Relaxed structures: C6H16CoN10O8

Biaxial strain was applied to C6H16CoN10O8 in the (001) plane. Positive strain is tensile. The atoms and the rest of the lattice relaxed, so that the only stress is the imposed one.

C6H16CoN10O8 (P-1), spin-polarized, relaxed in HSE06+D3 (VASP):
{"group": "P-1", "cell": {"a": 6.062, "b": 6.435, "c": 9.442, "alpha": 78.49, "beta": 83.48, "gamma": 76.64}, "sites": [["C", "2i", 0.2653, 0.7783, 0.4544], ["C", "2i", 0.4163, 0.9083, 0.2034], ["C", "2i", 0.4373, 0.2963, 0.8432], ["Co", "1c", 0, 0.5, 0], ["H", "2i", 0.0409, 0.366, 0.3016], ["H", "2i", 0.1186, 0.8789, 0.883], ["H", "2i", 0.2511, 0.4585, 0.2154], ["H", "2i", 0.3169, 0.6717, 0.8806], ["H", "2i", 0.3381, 0.0146, 0.1092], ["H", "2i", 0.3975, 0.2284, 0.5336], ["H", "2i", 0.4643, 0.6446, 0.6191], ["H", "2i", 0.4746, 0.0053, 0.7577], ["N", "2i", 0.024, 0.8833, 0.2856], ["N", "2i", 0.0649, 0.7376, 0.5117], ["N", "2i", 0.0762, 0.1941, 0.5962], ["N", "2i", 0.2412, 0.8667, 0.3138], ["N", "2i", 0.4544, 0.7467, 0.522], ["O", "2i", 0.1196, 0.3999, 0.2057], ["O", "2i", 0.1945, 0.7458, 0.9426], ["O", "2i", 0.2719, 0.2678, 0.9307], ["O", "2i", 0.4886, 0.4775, 0.7931]]}

C6H16CoN10O8 (P-1), spin-polarized, relaxed in rVV10 (our DFT code):
{"group": "P-1", "cell": {"a": 6.071, "b": 6.438, "c": 9.42, "alpha": 79.37, "beta": 84.3, "gamma": 77.08}, "sites": [["C", "2i", 0.268, 0.7805, 0.454], ["C", "2i", 0.4196, 0.914, 0.203], ["C", "2i", 0.4345, 0.2931, 0.8435], ["Co", "1c", 0, 0.5, 0], ["H", "2i", 0.0379, 0.3686, 0.3041], ["H", "2i", 0.1178, 0.8802, 0.8842], ["H", "2i", 0.2497, 0.4623, 0.2184], ["H", "2i", 0.3171, 0.6733, 0.8826], ["H", "2i", 0.3412, 0.0193, 0.108], ["H", "2i", 0.392, 0.2278, 0.5335], ["H", "2i", 0.4702, 0.6419, 0.6187], ["H", "2i", 0.4706, 0.9991, 0.7557], ["N", "2i", 0.0224, 0.8889, 0.2826], ["N", "2i", 0.0672, 0.7369, 0.5107], ["N", "2i", 0.0775, 0.1926, 0.5987], ["N", "2i", 0.2427, 0.8732, 0.313], ["N", "2i", 0.4591, 0.7484, 0.523], ["O", "2i", 0.1198, 0.398, 0.2077], ["O", "2i", 0.1969, 0.7494, 0.9464], ["O", "2i", 0.2686, 0.2649, 0.9314], ["O", "2i", 0.4861, 0.4755, 0.7933]]}

C6H16CoN10O8 (P-1), spin-polarized, relaxed in r2SCAN+D3(BJ) (our DFT code):
{"group": "P-1", "cell": {"a": 6.014, "b": 6.386, "c": 9.34, "alpha": 80.19, "beta": 84.58, "gamma": 77.11}, "sites": [["C", "2i", 0.2717, 0.781, 0.4542], ["C", "2i", 0.4242, 0.9146, 0.2056], ["C", "2i", 0.4327, 0.2934, 0.8429], ["Co", "1c", 0, 0.5, 0], ["H", "2i", 0.037, 0.3704, 0.3036], ["H", "2i", 0.1169, 0.8751, 0.8886], ["H", "2i", 0.2475, 0.463, 0.2198], ["H", "2i", 0.3162, 0.6702, 0.8842], ["H", "2i", 0.347, 0.0215, 0.1114], ["H", "2i", 0.3884, 0.2297, 0.5327], ["H", "2i", 0.4636, 0.0015, 0.7514], ["H", "2i", 0.4739, 0.6403, 0.6176], ["N", "2i", 0.0273, 0.8902, 0.2829], ["N", "2i", 0.0708, 0.737, 0.5089], ["N", "2i", 0.0726, 0.192, 0.6006], ["N", "2i", 0.2465, 0.875, 0.3144], ["N", "2i", 0.4631, 0.7481, 0.5238], ["O", "2i", 0.1179, 0.3996, 0.2081], ["O", "2i", 0.1961, 0.7448, 0.9486], ["O", "2i", 0.2694, 0.2671, 0.9324], ["O", "2i", 0.4846, 0.4737, 0.7923]]}

C6H16CoN10O8 (P-1), +1.2% biaxial strain in the (001) plane, spin-polarized, relaxed in HSE06+D3 (VASP):
{"group": "P-1", "cell": {"a": 6.133, "b": 6.532, "c": 9.395, "alpha": 77.97, "beta": 82.98, "gamma": 76.46}, "sites": [["C", "2i", 0.2638, 0.7781, 0.4536], ["C", "2i", 0.4135, 0.9057, 0.1999], ["C", "2i", 0.4388, 0.2977, 0.8435], ["Co", "1c", 0, 0.5, 0], ["H", "2i", 0.0424, 0.3663, 0.3017], ["H", "2i", 0.1191, 0.8741, 0.8784], ["H", "2i", 0.2504, 0.4597, 0.2146], ["H", "2i", 0.3163, 0.669, 0.8776], ["H", "2i", 0.3357, 0.0074, 0.1039], ["H", "2i", 0.4024, 0.2274, 0.5358], ["H", "2i", 0.4625, 0.6446, 0.6185], ["H", "2i", 0.4804, 0.0054, 0.7639], ["N", "2i", 0.0247, 0.8832, 0.2849], ["N", "2i", 0.0655, 0.7381, 0.5125], ["N", "2i", 0.0746, 0.1936, 0.5954], ["N", "2i", 0.2399, 0.8659, 0.3121], ["N", "2i", 0.4515, 0.746, 0.5205], ["O", "2i", 0.1214, 0.4009, 0.2051], ["O", "2i", 0.1933, 0.7422, 0.9389], ["O", "2i", 0.2711, 0.2711, 0.9289], ["O", "2i", 0.4922, 0.4758, 0.793]]}

C6H16CoN10O8 (P-1), +1.2% biaxial strain in the (001) plane, spin-polarized, relaxed in rVV10 (our DFT code):
{"group": "P-1", "cell": {"a": 6.143, "b": 6.514, "c": 9.357, "alpha": 79.06, "beta": 83.83, "gamma": 77.09}, "sites": [["C", "2i", 0.2662, 0.7805, 0.4531], ["C", "2i", 0.4173, 0.9118, 0.1995], ["C", "2i", 0.4353, 0.2943, 0.8439], ["Co", "1c", 0, 0.5, 0], ["H", "2i", 0.0402, 0.3685, 0.3045], ["H", "2i", 0.1178, 0.8764, 0.8807], ["H", "2i", 0.2497, 0.4633, 0.2177], ["H", "2i", 0.3158, 0.6717, 0.8799], ["H", "2i", 0.3398, 0.0124, 0.1026], ["H", "2i", 0.3974, 0.2267, 0.5356], ["H", "2i", 0.4674, 0.6422, 0.618], ["H", "2i", 0.4763, 0.9984, 0.7614], ["N", "2i", 0.0233, 0.8892, 0.2815], ["N", "2i", 0.0672, 0.7378, 0.5114], ["N", "2i", 0.076, 0.1915, 0.5983], ["N", "2i", 0.2415, 0.8726, 0.3111], ["N", "2i", 0.4556, 0.7483, 0.5216], ["O", "2i", 0.1216, 0.3994, 0.2072], ["O", "2i", 0.1955, 0.7469, 0.9435], ["O", "2i", 0.2669, 0.2675, 0.9296], ["O", "2i", 0.4889, 0.4741, 0.7934]]}

C6H16CoN10O8 (P-1), +1.2% biaxial strain in the (001) plane, spin-polarized, relaxed in r2SCAN+D3(BJ) (our DFT code):
{"group": "P-1", "cell": {"a": 6.092, "b": 6.462, "c": 9.274, "alpha": 79.88, "beta": 84.08, "gamma": 77.11}, "sites": [["C", "2i", 0.2689, 0.7808, 0.4532], ["C", "2i", 0.4213, 0.9119, 0.2019], ["C", "2i", 0.4338, 0.295, 0.8434], ["Co", "1c", 0, 0.5, 0], ["H", "2i", 0.0395, 0.3696, 0.3043], ["H", "2i", 0.1164, 0.8714, 0.8852], ["H", "2i", 0.2474, 0.4633, 0.2192], ["H", "2i", 0.3144, 0.6688, 0.8818], ["H", "2i", 0.3452, 0.014, 0.1057], ["H", "2i", 0.3952, 0.2285, 0.5349], ["H", "2i", 0.4698, 0.6409, 0.617], ["H", "2i", 0.4703, 0.0011, 0.7571], ["N", "2i", 0.0278, 0.89, 0.2815], ["N", "2i", 0.07, 0.738, 0.5094], ["N", "2i", 0.0717, 0.191, 0.6003], ["N", "2i", 0.2446, 0.8739, 0.3122], ["N", "2i", 0.4582, 0.748, 0.5223], ["O", "2i", 0.1197, 0.4005, 0.2078], ["O", "2i", 0.194, 0.7424, 0.9459], ["O", "2i", 0.2679, 0.27, 0.9306], ["O", "2i", 0.4875, 0.4727, 0.7926]]}

C6H16CoN10O8 (P-1), +2.4% biaxial strain in the (001) plane, spin-polarized, relaxed in HSE06+D3 (VASP):
{"group": "P-1", "cell": {"a": 6.206, "b": 6.61, "c": 9.337, "alpha": 77.69, "beta": 82.58, "gamma": 76.46}, "sites": [["C", "2i", 0.2629, 0.7778, 0.4528], ["C", "2i", 0.4121, 0.9031, 0.1966], ["C", "2i", 0.4394, 0.2993, 0.844], ["Co", "1c", 0, 0.5, 0], ["H", "2i", 0.0438, 0.3663, 0.3023], ["H", "2i", 0.1186, 0.8704, 0.8755], ["H", "2i", 0.2497, 0.4605, 0.2144], ["H", "2i", 0.3148, 0.6679, 0.8758], ["H", "2i", 0.335, 0.0004, 0.0992], ["H", "2i", 0.4071, 0.227, 0.5373], ["H", "2i", 0.4601, 0.6443, 0.618], ["H", "2i", 0.4848, 0.0057, 0.7694], ["N", "2i", 0.0265, 0.8831, 0.2838], ["N", "2i", 0.0663, 0.7389, 0.513], ["N", "2i", 0.0722, 0.1927, 0.5952], ["N", "2i", 0.2396, 0.865, 0.3102], ["N", "2i", 0.4486, 0.7453, 0.5195], ["O", "2i", 0.1226, 0.402, 0.2049], ["O", "2i", 0.1912, 0.7399, 0.9366], ["O", "2i", 0.2698, 0.274, 0.9273], ["O", "2i", 0.4945, 0.4748, 0.7936]]}

C6H16CoN10O8 (P-1), +2.4% biaxial strain in the (001) plane, spin-polarized, relaxed in rVV10 (our DFT code):
{"group": "P-1", "cell": {"a": 6.216, "b": 6.591, "c": 9.3, "alpha": 78.7, "beta": 83.35, "gamma": 77.09}, "sites": [["C", "2i", 0.2645, 0.7805, 0.4523], ["C", "2i", 0.4154, 0.9092, 0.1959], ["C", "2i", 0.4359, 0.2958, 0.8443], ["Co", "1c", 0, 0.5, 0], ["H", "2i", 0.0423, 0.3683, 0.3048], ["H", "2i", 0.1174, 0.873, 0.8773], ["H", "2i", 0.2497, 0.4641, 0.2168], ["H", "2i", 0.3142, 0.6706, 0.8773], ["H", "2i", 0.3387, 0.0051, 0.0973], ["H", "2i", 0.4027, 0.2257, 0.5376], ["H", "2i", 0.4644, 0.6426, 0.6175], ["H", "2i", 0.4813, 0.9984, 0.7674], ["N", "2i", 0.0245, 0.8892, 0.2804], ["N", "2i", 0.0673, 0.7388, 0.512], ["N", "2i", 0.0743, 0.1904, 0.5978], ["N", "2i", 0.2406, 0.8717, 0.3091], ["N", "2i", 0.4521, 0.748, 0.5203], ["O", "2i", 0.1233, 0.4008, 0.2065], ["O", "2i", 0.1936, 0.7447, 0.9406], ["O", "2i", 0.2655, 0.2702, 0.9277], ["O", "2i", 0.4913, 0.4731, 0.7937]]}

C6H16CoN10O8 (P-1), +2.4% biaxial strain in the (001) plane, spin-polarized, relaxed in r2SCAN+D3(BJ) (our DFT code):
{"group": "P-1", "cell": {"a": 6.164, "b": 6.539, "c": 9.214, "alpha": 79.56, "beta": 83.61, "gamma": 77.11}, "sites": [["C", "2i", 0.267, 0.7807, 0.4524], ["C", "2i", 0.4194, 0.9095, 0.1985], ["C", "2i", 0.4345, 0.2963, 0.8438], ["Co", "1c", 0, 0.5, 0], ["H", "2i", 0.0417, 0.3695, 0.3049], ["H", "2i", 0.1162, 0.8676, 0.8817], ["H", "2i", 0.2472, 0.4643, 0.2185], ["H", "2i", 0.313, 0.6672, 0.8792], ["H", "2i", 0.3442, 0.0072, 0.1006], ["H", "2i", 0.4009, 0.2277, 0.5367], ["H", "2i", 0.4664, 0.6412, 0.6166], ["H", "2i", 0.4753, 0.0011, 0.7625], ["N", "2i", 0.0289, 0.8901, 0.2803], ["N", "2i", 0.0697, 0.7391, 0.51], ["N", "2i", 0.0702, 0.1898, 0.6001], ["N", "2i", 0.2437, 0.8731, 0.3102], ["N", "2i", 0.4543, 0.7477, 0.5212], ["O", "2i", 0.1212, 0.402, 0.2074], ["O", "2i", 0.1923, 0.7399, 0.9429], ["O", "2i", 0.2664, 0.2726, 0.9289], ["O", "2i", 0.4901, 0.4715, 0.7929]]}

C6H16CoN10O8 (P-1), +3.6% biaxial strain in the (001) plane, spin-polarized, relaxed in HSE06+D3 (VASP):
{"group": "P-1", "cell": {"a": 6.279, "b": 6.687, "c": 9.269, "alpha": 77.6, "beta": 82.18, "gamma": 76.46}, "sites": [["C", "2i", 0.2613, 0.778, 0.4524], ["C", "2i", 0.4109, 0.901, 0.1939], ["C", "2i", 0.4401, 0.3003, 0.8443], ["Co", "1c", 0, 0.5, 0], ["H", "2i", 0.0457, 0.3674, 0.3029], ["H", "2i", 0.1178, 0.8666, 0.8721], ["H", "2i", 0.2492, 0.4629, 0.2139], ["H", "2i", 0.313, 0.6666, 0.8732], ["H", "2i", 0.335, 0.9943, 0.0951], ["H", "2i", 0.4125, 0.2266, 0.5388], ["H", "2i", 0.4575, 0.6436, 0.6177], ["H", "2i", 0.4886, 0.0062, 0.7734], ["N", "2i", 0.0281, 0.8842, 0.2828], ["N", "2i", 0.0663, 0.7403, 0.5136], ["N", "2i", 0.0704, 0.1907, 0.595], ["N", "2i", 0.2391, 0.8649, 0.3089], ["N", "2i", 0.4452, 0.7448, 0.5189], ["O", "2i", 0.1233, 0.4055, 0.2045], ["O", "2i", 0.1891, 0.7376, 0.9337], ["O", "2i", 0.2692, 0.2763, 0.9258], ["O", "2i", 0.4966, 0.4732, 0.7936]]}

C6H16CoN10O8 (P-1), +3.6% biaxial strain in the (001) plane, spin-polarized, relaxed in rVV10 (our DFT code):
{"group": "P-1", "cell": {"a": 6.289, "b": 6.669, "c": 9.232, "alpha": 78.48, "beta": 82.94, "gamma": 77.09}, "sites": [["C", "2i", 0.264, 0.781, 0.4518], ["C", "2i", 0.4143, 0.9069, 0.1926], ["C", "2i", 0.4364, 0.297, 0.8447], ["Co", "1c", 0, 0.5, 0], ["H", "2i", 0.0437, 0.369, 0.3052], ["H", "2i", 0.1168, 0.8693, 0.8739], ["H", "2i", 0.2491, 0.4662, 0.2165], ["H", "2i", 0.3126, 0.6693, 0.8749], ["H", "2i", 0.3383, 0.9983, 0.0926], ["H", "2i", 0.407, 0.2246, 0.5391], ["H", "2i", 0.4628, 0.6426, 0.6172], ["H", "2i", 0.4851, 0.9986, 0.7729], ["N", "2i", 0.0267, 0.8901, 0.2796], ["N", "2i", 0.0684, 0.7407, 0.513], ["N", "2i", 0.0717, 0.1884, 0.5971], ["N", "2i", 0.2408, 0.8715, 0.3075], ["N", "2i", 0.4498, 0.7478, 0.5195], ["O", "2i", 0.1243, 0.4035, 0.2061], ["O", "2i", 0.1917, 0.7424, 0.9378], ["O", "2i", 0.2643, 0.2727, 0.926], ["O", "2i", 0.4936, 0.4717, 0.7941]]}

C6H16CoN10O8 (P-1), +3.6% biaxial strain in the (001) plane, spin-polarized, relaxed in r2SCAN+D3(BJ) (our DFT code):
{"group": "P-1", "cell": {"a": 6.236, "b": 6.616, "c": 9.166, "alpha": 79.13, "beta": 83.1, "gamma": 77.11}, "sites": [["C", "2i", 0.2657, 0.7804, 0.4516], ["C", "2i", 0.4177, 0.9065, 0.1948], ["C", "2i", 0.4351, 0.298, 0.8444], ["Co", "1c", 0, 0.5, 0], ["H", "2i", 0.0433, 0.3694, 0.3052], ["H", "2i", 0.116, 0.8642, 0.878], ["H", "2i", 0.2469, 0.465, 0.2177], ["H", "2i", 0.3116, 0.6661, 0.8765], ["H", "2i", 0.3432, 0.9997, 0.0954], ["H", "2i", 0.4058, 0.2272, 0.5387], ["H", "2i", 0.4635, 0.6415, 0.6162], ["H", "2i", 0.4799, 0.0016, 0.7686], ["N", "2i", 0.0306, 0.8893, 0.2794], ["N", "2i", 0.0682, 0.1893, 0.5994], ["N", "2i", 0.0701, 0.7399, 0.5108], ["N", "2i", 0.2433, 0.8716, 0.3083], ["N", "2i", 0.4511, 0.7473, 0.5199], ["O", "2i", 0.1224, 0.4034, 0.2068], ["O", "2i", 0.1904, 0.7375, 0.9398], ["O", "2i", 0.265, 0.2753, 0.9271], ["O", "2i", 0.4926, 0.4709, 0.7933]]}

C6H16CoN10O8 (P-1), +3.6% biaxial strain in the (001) plane, other dimensions held, spin-polarized, relaxed in HSE06+D3 (VASP):
{"group": "P-1", "cell": {"a": 6.279, "b": 6.688, "c": 9.463, "alpha": 77.97, "beta": 83.26, "gamma": 76.45}, "sites": [["C", "2i", 0.269, 0.7758, 0.4513], ["C", "2i", 0.4156, 0.8929, 0.1975], ["C", "2i", 0.4396, 0.3073, 0.8446], ["Co", "1c", 0, 0.5, 0], ["H", "2i", 0.0425, 0.3693, 0.2996], ["H", "2i", 0.1121, 0.8677, 0.877], ["H", "2i", 0.2488, 0.457, 0.2154], ["H", "2i", 0.3084, 0.6698, 0.8768], ["H", "2i", 0.3382, 0.9909, 0.102], ["H", "2i", 0.4043, 0.232, 0.5378], ["H", "2i", 0.4636, 0.6473, 0.6163], ["H", "2i", 0.4795, 0.0193, 0.7685], ["N", "2i", 0.0343, 0.8782, 0.2835], ["N", "2i", 0.0632, 0.1919, 0.5968], ["N", "2i", 0.0741, 0.7417, 0.5107], ["N", "2i", 0.2462, 0.8577, 0.3099], ["N", "2i", 0.4532, 0.7434, 0.5179], ["O", "2i", 0.1205, 0.4038, 0.2047], ["O", "2i", 0.1851, 0.7387, 0.9366], ["O", "2i", 0.2753, 0.2811, 0.9285], ["O", "2i", 0.4921, 0.481, 0.7944]]}

C6H16CoN10O8 (P-1), +3.6% biaxial strain in the (001) plane, other dimensions held, spin-polarized, relaxed in rVV10 (our DFT code):
{"group": "P-1", "cell": {"a": 6.289, "b": 6.669, "c": 9.434, "alpha": 79.0, "beta": 84.1, "gamma": 77.08}, "sites": [["C", "2i", 0.2714, 0.7783, 0.4513], ["C", "2i", 0.4184, 0.8986, 0.1971], ["C", "2i", 0.4369, 0.3042, 0.8452], ["Co", "1c", 0, 0.5, 0], ["H", "2i", 0.0396, 0.3717, 0.3023], ["H", "2i", 0.1103, 0.8698, 0.8782], ["H", "2i", 0.2477, 0.4608, 0.2184], ["H", "2i", 0.3078, 0.6725, 0.8787], ["H", "2i", 0.341, 0.9958, 0.1009], ["H", "2i", 0.3992, 0.2303, 0.5373], ["H", "2i", 0.4689, 0.6458, 0.6163], ["H", "2i", 0.4761, 0.0129, 0.7663], ["N", "2i", 0.0322, 0.8838, 0.2812], ["N", "2i", 0.065, 0.1897, 0.5983], ["N", "2i", 0.076, 0.7418, 0.5106], ["N", "2i", 0.2474, 0.8637, 0.3093], ["N", "2i", 0.4576, 0.746, 0.519], ["O", "2i", 0.1198, 0.4032, 0.2067], ["O", "2i", 0.1869, 0.7435, 0.9405], ["O", "2i", 0.2724, 0.2776, 0.9297], ["O", "2i", 0.4895, 0.4797, 0.795]]}

C6H16CoN10O8 (P-1), +3.6% biaxial strain in the (001) plane, other dimensions held, spin-polarized, relaxed in r2SCAN+D3(BJ) (our DFT code):
{"group": "P-1", "cell": {"a": 6.237, "b": 6.616, "c": 9.348, "alpha": 79.8, "beta": 84.36, "gamma": 77.1}, "sites": [["C", "2i", 0.2728, 0.7774, 0.451], ["C", "2i", 0.4215, 0.8984, 0.1993], ["C", "2i", 0.4351, 0.3048, 0.8445], ["Co", "1c", 0, 0.5, 0], ["H", "2i", 0.0407, 0.3727, 0.3013], ["H", "2i", 0.1104, 0.8647, 0.8829], ["H", "2i", 0.2472, 0.4598, 0.219], ["H", "2i", 0.3069, 0.6686, 0.8808], ["H", "2i", 0.3454, 0.9965, 0.1035], ["H", "2i", 0.3984, 0.2327, 0.5366], ["H", "2i", 0.4697, 0.6442, 0.6153], ["H", "2i", 0.4721, 0.0148, 0.762], ["N", "2i", 0.0359, 0.8831, 0.2804], ["N", "2i", 0.0617, 0.1909, 0.601], ["N", "2i", 0.0775, 0.7403, 0.5082], ["N", "2i", 0.2496, 0.8638, 0.3099], ["N", "2i", 0.4586, 0.7453, 0.5197], ["O", "2i", 0.1203, 0.4021, 0.2066], ["O", "2i", 0.1862, 0.7383, 0.943], ["O", "2i", 0.2721, 0.2799, 0.9297], ["O", "2i", 0.4878, 0.4785, 0.7944]]}
